Relaxed structures: WTi3Si4

In WTi3Si4, every Ti atom was replaced by Zr or Nb. Each began in the structure of WTi3Si4, and the atoms and the lattice relaxed within its symmetry.

WZr3Si4 (Pm), held on the lattice of WTi3Si4, relaxed in PBE (GPAW):
{"group": "Pm", "cell": {"a": 4.964, "b": 3.687, "c": 6.421, "beta": 90.65}, "sites": [["Si", "1a", 0.1391, 0, 0.453], ["Si", "1a", 0.367, 0, 0.9624], ["Si", "1b", 0.6378, 0.5, 0.0529], ["Si", "1b", 0.8579, 0.5, 0.533], ["W", "1a", 0.6243, 0, 0.325], ["Zr", "1a", 0.873, 0, 0.8243], ["Zr", "1b", 0.129, 0.5, 0.1754], ["Zr", "1b", 0.3719, 0.5, 0.674]]}
